Relaxed structures: NiCN2

In NiCN2, one N atom in 16 was replaced by O, P or As. All runs used one cell of 32 atoms, in which the atoms and the lattice relaxed.

NiCN2 (Cmcm), spin-polarized, relaxed in PBEsol:
{"group": "Cmcm", "cell": {"a": 3.07, "b": 5.263, "c": 9.193}, "sites": [["C", "4c", 0, 0.3339, 0.25], ["N", "8f", 0, 0.3352, 0.1155], ["Ni", "4a", 0, 0, 0]]}

O substituting for N in NiCN2 (Cmcm), 1 in 16, spin-polarized, relaxed in PBEsol:
32
Lattice="3.0723 -5.285 0.0036 3.0723 5.285 -0.0036 0 -0.0061 9.226" pbc="T T T"
Ni 3.072 0.003 0.014
O 3.072 -3.516 1.141
N 1.521 -0.882 1.065
N 4.623 -0.882 1.065
N 3.072 1.777 1.07
C 1.526 -0.885 2.305
C 4.619 -0.885 2.305
C 3.072 1.771 2.31
C 3.072 -3.525 2.356
N 1.543 -0.87 3.544
N 4.601 -0.87 3.544
N 3.072 1.764 3.549
N 3.072 -3.531 3.559
Ni 1.535 -2.638 4.646
Ni 4.61 -2.638 4.646
Ni 3.072 -0.002 4.624
Ni 3.072 5.277 4.629
N 3.072 3.521 5.605
N 3.072 -1.776 5.703
N 1.541 0.87 5.705
N 4.603 0.87 5.705
C 3.072 3.512 6.846
C 3.072 -1.772 6.94
C 1.531 0.878 6.941
C 4.614 0.878 6.941
N 3.072 3.495 8.079
N 3.072 -1.787 8.182
N 1.512 0.881 8.183
N 4.632 0.881 8.183
Ni 3.072 5.177 9.145
Ni 1.61 2.684 9.152
Ni 4.535 2.684 9.152

O substituting for N in NiCN2 (Cmcm), 1 in 16, spin-polarized, relaxed in r2SCAN:
32
Lattice="3.1446 -5.4283 0.0014 3.1446 5.4283 -0.0014 0 -0.0024 9.2838" pbc="T T T"
Ni 3.145 -0.002 0.009
N 1.562 -0.912 1.091
N 4.727 -0.912 1.091
N 3.145 1.819 1.096
O 3.145 -3.623 1.153
C 1.566 -0.906 2.32
C 4.723 -0.906 2.32
C 3.145 1.819 2.326
C 3.145 -3.618 2.361
N 1.578 -0.89 3.548
N 4.711 -0.89 3.548
N 3.145 -3.61 3.551
N 3.145 1.817 3.554
Ni 3.145 0.004 4.652
Ni 1.586 2.729 4.674
Ni 4.704 2.729 4.674
Ni 3.145 5.411 4.663
N 3.145 3.625 5.678
N 3.145 -1.816 5.755
N 1.573 0.902 5.753
N 4.717 0.902 5.753
C 3.145 3.612 6.906
C 3.145 -1.821 6.982
C 1.567 0.904 6.98
C 4.722 0.904 6.98
N 3.145 3.597 8.127
N 3.145 -1.837 8.212
N 1.555 0.904 8.21
N 4.734 0.904 8.21
Ni 1.644 2.75 9.217
Ni 4.645 2.75 9.217
Ni 3.145 5.332 9.208

P substituting for N in NiCN2 (Cmcm), 1 in 16, spin-polarized, relaxed in PBEsol:
32
Lattice="3.0976 -5.3194 0.0021 3.0976 5.3194 -0.0021 0 -0.0036 9.3008" pbc="T T T"
Ni 3.098 0.003 0.008
P 3.098 -3.545 0.964
N 1.535 -0.889 1.071
N 4.66 -0.889 1.071
N 3.098 1.789 1.072
C 1.543 -0.891 2.318
C 4.653 -0.891 2.318
C 3.098 1.775 2.317
C 3.098 -3.562 2.595
N 1.553 -0.877 3.554
N 4.642 -0.877 3.554
N 3.098 1.766 3.554
N 3.098 -3.529 3.826
Ni 3.098 -0.004 4.645
Ni 3.098 -5.303 4.677
Ni 1.552 -2.668 4.68
Ni 1.545 2.652 4.678
N 3.098 3.548 5.645
N 3.098 -1.751 5.74
N 1.572 0.865 5.741
N 4.624 0.865 5.741
C 3.098 3.543 6.882
C 3.098 -1.74 6.977
C 1.572 0.868 6.978
C 4.623 0.868 6.978
N 3.098 3.529 8.113
N 3.098 -1.731 8.216
N 1.58 0.855 8.218
N 4.615 0.855 8.218
Ni 1.641 2.71 9.254
Ni 4.554 2.71 9.254
Ni 3.098 5.2 9.253

P substituting for N in NiCN2 (Cmcm), 1 in 16, spin-polarized, relaxed in r2SCAN:
32
Lattice="3.1801 -5.4826 0.0014 3.1801 5.4826 -0.0014 0 -0.0024 9.363" pbc="T T T"
Ni 3.18 -0.002 0.001
P 3.18 -3.644 1.022
N 1.578 -0.916 1.09
N 4.782 -0.916 1.09
N 3.18 1.847 1.09
C 1.582 -0.917 2.323
C 4.778 -0.917 2.323
C 3.18 1.838 2.322
C 3.18 -3.66 2.645
N 3.18 1.825 3.549
N 1.591 -0.909 3.551
N 4.769 -0.909 3.551
N 3.18 -3.639 3.858
Ni 3.18 -0.005 4.662
Ni 1.605 2.743 4.722
Ni 4.756 2.743 4.722
Ni 3.18 5.466 4.718
N 3.18 3.649 5.726
N 3.18 -1.796 5.786
N 1.62 0.888 5.786
N 4.741 0.888 5.786
C 3.18 -1.788 7.015
C 1.625 0.89 7.015
C 4.736 0.89 7.015
C 3.18 3.653 6.954
N 3.18 -1.787 8.241
N 1.63 0.886 8.242
N 4.731 0.886 8.242
N 3.18 3.651 8.176
Ni 1.683 2.788 9.313
Ni 4.677 2.788 9.313
Ni 3.18 5.375 9.319

As substituting for N in NiCN2 (Cmcm), 1 in 16, spin-polarized, relaxed in PBEsol:
32
Lattice="3.1165 -5.3596 0.0038 3.1165 5.3596 -0.0038 0 -0.0065 9.3512" pbc="T T T"
Ni 3.116 0 0.017
As 3.116 -3.575 0.927
N 1.543 -0.904 1.087
N 4.69 -0.904 1.087
N 3.116 1.795 1.095
C 1.552 -0.898 2.335
C 4.681 -0.898 2.335
C 3.116 1.787 2.342
C 3.116 -3.592 2.687
N 1.572 -0.876 3.572
N 4.661 -0.876 3.572
N 3.116 1.775 3.58
N 3.116 -3.551 3.904
Ni 3.116 -5.34 4.728
Ni 1.569 -2.692 4.725
Ni 4.663 -2.692 4.725
Ni 3.116 -0.006 4.679
N 3.116 3.576 5.618
N 3.116 -1.762 5.773
N 1.587 0.863 5.786
N 4.646 0.863 5.786
C 3.116 3.571 6.858
C 3.116 -1.738 7.013
C 1.596 0.866 7.024
C 4.637 0.866 7.024
N 3.116 3.557 8.083
N 3.116 -1.722 8.25
N 1.608 0.858 8.264
N 4.625 0.858 8.264
Ni 1.728 2.766 9.275
Ni 4.505 2.766 9.275
Ni 3.116 5.148 9.282

As substituting for N in NiCN2 (Cmcm), 1 in 16, spin-polarized, relaxed in r2SCAN:
32
Lattice="3.1984 -5.5234 -0.0074 3.1984 5.5234 0.0074 0 0.0129 9.4006" pbc="T T T"
Ni 3.198 -0.004 0.001
As 3.198 -3.701 1.013
N 1.588 -0.936 1.094
N 4.808 -0.936 1.094
N 3.198 1.862 1.093
C 1.591 -0.926 2.328
C 4.806 -0.926 2.328
C 3.198 1.86 2.328
C 3.198 -3.682 2.746
N 1.602 -0.901 3.556
N 4.795 -0.901 3.556
N 3.198 1.85 3.556
N 3.198 -3.636 3.95
Ni 3.198 0.011 4.678
Ni 1.62 2.783 4.76
Ni 4.777 2.783 4.76
Ni 3.198 5.516 4.757
N 3.198 3.694 5.728
N 3.198 -1.777 5.816
N 1.638 0.902 5.813
N 4.759 0.902 5.813
C 3.198 -1.775 7.044
C 1.644 0.903 7.043
C 4.753 0.903 7.043
C 3.198 3.692 6.955
N 3.198 3.682 8.175
N 3.198 -1.781 8.272
N 1.648 0.898 8.271
N 4.749 0.898 8.271
Ni 1.728 2.847 9.329
Ni 4.669 2.847 9.329
Ni 3.198 5.36 9.339
